Relaxed structures: Ag

One point defect at a time was put into pure Ag: Ag vacancy; O interstitial; C interstitial. The perfect cell has 27 atoms. Its lattice was held, and the atoms relaxed.

A neutral Ag vacancy in Ag (Fm-3m), 27-atom cell, relaxed in r2SCAN:
{"group": "Fm-3m", "cell": {"a": 12.31}, "sites": [["Ag", "24e", 0, 0, 0.3325], ["Ag", "32f", 0.1668, 0.1668, 0.3332], ["Ag", "48h", 0, 0.1647, 0.1647]]}

A neutral O interstitial in Ag (Fm-3m), 27-atom cell, relaxed in r2SCAN:
{"group": "Fm-3m", "cell": {"a": 12.31}, "sites": [["Ag", "4a", 0, 0, 0], ["Ag", "24e", 0, 0, 0.3189], ["Ag", "32f", 0.1669, 0.1669, 0.3331], ["Ag", "48h", 0, 0.167, 0.167], ["O", "4b", 0, 0, 0.5]]}

A neutral O interstitial in Ag (Fm-3m), 27-atom cell, relaxed in PBEsol:
{"group": "Fm-3m", "cell": {"a": 12.158}, "sites": [["Ag", "4a", 0, 0, 0], ["Ag", "24e", 0, 0, 0.3193], ["Ag", "32f", 0.1669, 0.1669, 0.3331], ["Ag", "48h", 0, 0.1669, 0.1669], ["O", "4b", 0, 0, 0.5]]}

A neutral C interstitial in Ag (Fm-3m), 27-atom cell, relaxed in r2SCAN:
{"group": "Fm-3m", "cell": {"a": 12.31}, "sites": [["Ag", "4a", 0, 0, 0], ["Ag", "24e", 0, 0, 0.3245], ["Ag", "32f", 0.1674, 0.1674, 0.3326], ["Ag", "48h", 0, 0.1663, 0.1663], ["C", "4b", 0, 0, 0.5]]}

A neutral C interstitial in Ag (Fm-3m), 27-atom cell, relaxed in PBEsol:
{"group": "Fm-3m", "cell": {"a": 12.158}, "sites": [["Ag", "4a", 0, 0, 0], ["Ag", "24e", 0, 0, 0.3253], ["Ag", "32f", 0.1673, 0.1673, 0.3327], ["Ag", "48h", 0, 0.1664, 0.1664], ["C", "4b", 0, 0, 0.5]]}
